Relaxed structures: YGe2TaO8

In YGe2TaO8, every Ge atom was replaced by Si, Ti or Hf. Each began in the structure of YGe2TaO8, and the atoms and the lattice relaxed within its symmetry.

YGe2TaO8 (I-4m2), relaxed in LDA (VASP):
{"group": "I-4m2", "cell": {"a": 6.729, "c": 6.222}, "sites": [["Ge", "2b", 0, 0, 0.5], ["Ge", "2d", 0, 0.5, 0.75], ["O", "8i", 0, 0.1997, 0.3147], ["O", "8i", 0, 0.3236, 0.9595], ["Ta", "2c", 0, 0.5, 0.25], ["Y", "2a", 0, 0, 0]]}

YGe2TaO8 (I-4m2), relaxed in r2SCAN+D3(BJ) (our DFT code):
{"group": "I-4m2", "cell": {"a": 6.753, "c": 6.203}, "sites": [["Ge", "2b", 0, 0, 0.5], ["Ge", "2d", 0, 0.5, 0.75], ["O", "8i", 0, 0.1995, 0.3196], ["O", "8i", 0, 0.3242, 0.955], ["Ta", "2c", 0, 0.5, 0.25], ["Y", "2a", 0, 0, 0]]}

YTi2TaO8 (I-4m2), relaxed in LDA (VASP):
{"group": "I-4m2", "cell": {"a": 6.806, "c": 6.253}, "sites": [["O", "8i", 0, 0.2069, 0.3219], ["O", "8i", 0, 0.3207, 0.9605], ["Ta", "2c", 0, 0.5, 0.25], ["Ti", "2b", 0, 0, 0.5], ["Ti", "2d", 0, 0.5, 0.75], ["Y", "2a", 0, 0, 0]]}

YHf2TaO8 (I-4m2), unstable to distortion according to a learned potential, relaxed in PBEsol (our DFT code):
{"group": "I-4m2", "cell": {"a": 6.945, "c": 6.667}, "sites": [["Hf", "2b", 0, 0, 0.5], ["Hf", "2d", 0, 0.5, 0.75], ["O", "8i", 0, 0.2156, 0.3178], ["O", "8i", 0, 0.3153, 0.9667], ["Ta", "2c", 0, 0.5, 0.25], ["Y", "2a", 0, 0, 0]]}

YHf2TaO8 (I-4m2), unstable to distortion according to a learned potential, relaxed in LDA (VASP):
{"group": "I-4m2", "cell": {"a": 6.899, "c": 6.609}, "sites": [["Hf", "2b", 0, 0, 0.5], ["Hf", "2d", 0, 0.5, 0.75], ["O", "8i", 0, 0.2146, 0.3167], ["O", "8i", 0, 0.3159, 0.9677], ["Ta", "2c", 0, 0.5, 0.25], ["Y", "2a", 0, 0, 0]]}

YHf2TaO8 (I-4m2), unstable to distortion according to a learned potential, relaxed in r2SCAN+D3(BJ) (our DFT code):
{"group": "I-4m2", "cell": {"a": 6.938, "c": 6.696}, "sites": [["Hf", "2b", 0, 0, 0.5], ["Hf", "2d", 0, 0.5, 0.75], ["O", "8i", 0, 0.2157, 0.3181], ["O", "8i", 0, 0.3155, 0.9657], ["Ta", "2c", 0, 0.5, 0.25], ["Y", "2a", 0, 0, 0]]}

YHf2TaO8 (I-4m2), held on the lattice of YGe2TaO8, relaxed in r2SCAN (our DFT code):
{"group": "I-4m2", "cell": {"a": 6.77, "c": 6.211}, "sites": [["Hf", "2b", 0, 0, 0.5], ["Hf", "2d", 0, 0.5, 0.75], ["O", "8i", 0, 0.217, 0.3172], ["O", "8i", 0, 0.3112, 0.9681], ["Ta", "2c", 0, 0.5, 0.25], ["Y", "2a", 0, 0, 0]]}

YHf2TaO8 (I-4m2), held on the lattice of YGe2TaO8, relaxed in PBEsol (our DFT code):
{"group": "I-4m2", "cell": {"a": 6.764, "c": 6.209}, "sites": [["Hf", "2b", 0, 0, 0.5], ["Hf", "2d", 0, 0.5, 0.75], ["O", "8i", 0, 0.2164, 0.3159], ["O", "8i", 0, 0.3113, 0.969], ["Ta", "2c", 0, 0.5, 0.25], ["Y", "2a", 0, 0, 0]]}

YHf2TaO8 (I-4m2), held on the lattice of YGe2TaO8, relaxed in LDA (VASP):
{"group": "I-4m2", "cell": {"a": 6.729, "c": 6.222}, "sites": [["Hf", "2b", 0, 0, 0.5], ["Hf", "2d", 0, 0.5, 0.75], ["O", "8i", 0, 0.2151, 0.3143], ["O", "8i", 0, 0.3123, 0.9697], ["Ta", "2c", 0, 0.5, 0.25], ["Y", "2a", 0, 0, 0]]}
